Computed properties of MoCrW (P-4m2)

MoCrW was built from TaCr2 (Fd-3m) by making a 2 + 2 superlattice of Cr and W (001) planes, then replacing Ta by Mo.

r2SCAN: meta-GGA DFT (VASP), gave the structure
PBEsol: plane-wave DFT (VASP), relaxed for itself
PET-OMat-S: machine-learned potential, relaxed for itself

Computing times, on virtual CPUs of a shared Intel Xeon server
Method | k-points | One run
r2SCAN (VASP) | 7×7×5 | not given
r2SCAN (GPAW) | 7×7×5 | 4.9 min on 8 CPUs
PBEsol (VASP) | 7×7×5 | not given
rMGGAC (VASP) | 7×7×5 | not given
revTPSS (VASP) | 7×7×5 | not given
PET-OMat-S | n/a | under 1 s on 1 CPU
One run is the wall time to compute the 12-atom cell from scratch, at fixed geometry with those k-points, plus any analysis of its bands, orbitals and charges, which differs between methods.

The properties listed below are for a state with no moment on Cr. The density of states is a broadened average over interpolated bands, and can be 20% or more from the value at the Fermi level itself.

data_MoCrW
_symmetry_space_group_name_H-M 'P-4m2'
_symmetry_Int_Tables_number 115
_cell_length_a 5.058
_cell_length_b 5.058
_cell_length_c 6.958
_cell_angle_alpha 90
_cell_angle_beta 90
_cell_angle_gamma 90
loop_
_atom_site_label
_atom_site_fract_x
_atom_site_fract_y
_atom_site_fract_z
W1 0 0.2546 0.1391
Cr1 0.2593 0.5 0.3917
Mo1 0.5 0.5 0
Mo2 0 0 0.5
Mo3 0.5 0 0.2626

Method | Formation energy (eV/atom) | Volume per atom (Å³) | Bulk modulus (GPa) | Density of states within 0.4 eV of E_F (states/eV per atom)
r2SCAN | 0.419 | 14.83 | n/a | 1.14
PBEsol | 0.303 | 14.61 | n/a | 1.23
PET-OMat-S | 0.282 | 15.06 | 240 | n/a

It has no band gap in r2SCAN, and the states at the Fermi level are mainly Mo d and Cr d.

At 0 K, PET-OMat-S finds no imaginary vibration in a supercell of 48 atoms. In r2SCAN it is unstable against its elements.